Computed properties of MgCu3O4 (Pm)

MgCu3O4 was built from MgZn3O4 (Pm; itself made from ZnO by substitution) by replacing Zn by Cu.

Method
The geometry is from PBEsol (VASP, 520 eV cutoff) under symmetry constraints. Values from the machine-learned potential PET-OMat-S follow a separate relaxation.

Computing times, on virtual CPUs of a shared server
Method | k-points | One run
PBEsol (VASP) | 8×12×7 | 4.5 min on 2 CPUs
PET-OMat-S | n/a | under 1 s on 1 CPU
One run is the wall time to compute the 8-atom cell from scratch, at fixed geometry with those k-points, plus any analysis of its bands, orbitals and charges, which differs between methods.

The density of states is a broadened average over interpolated bands, and can be 20% or more from the value at the Fermi level itself.

Structure
The crystal is monoclinic (Pm). Its primitive cell in fractional coordinates:
a, b, c = 5.103, 3.259, 5.375 Å; α, β, γ = 90°, 95.42°, 90°
O 0.1238 0.5 0.2187
O 0.6463 0.5 0.8219
O 0.1213 0 0.6888
O 0.6021 0 0.2976
Mg 0.5108 0 0.6504
Cu 0.4665 0.5 0.1178
Cu 0.0316 0.5 0.8644
Cu 0.9763 0 0.3404

Properties
Property | Method and value
Formation energy (eV/atom) | PBEsol gives −0.998
Volume per atom (Å³) | PBEsol gives 11.12, PET-OMat-S gives 11.68
Bulk modulus (GPa) | PET-OMat-S gives 89
Density of states at E_F (states/eV per atom) | PBEsol gives 0.85

It has no band gap in PBEsol, and the states at the Fermi level are mainly Cu d and O p.

Stability
At 0 K, PET-OMat-S finds no imaginary vibration in a supercell of 64 atoms.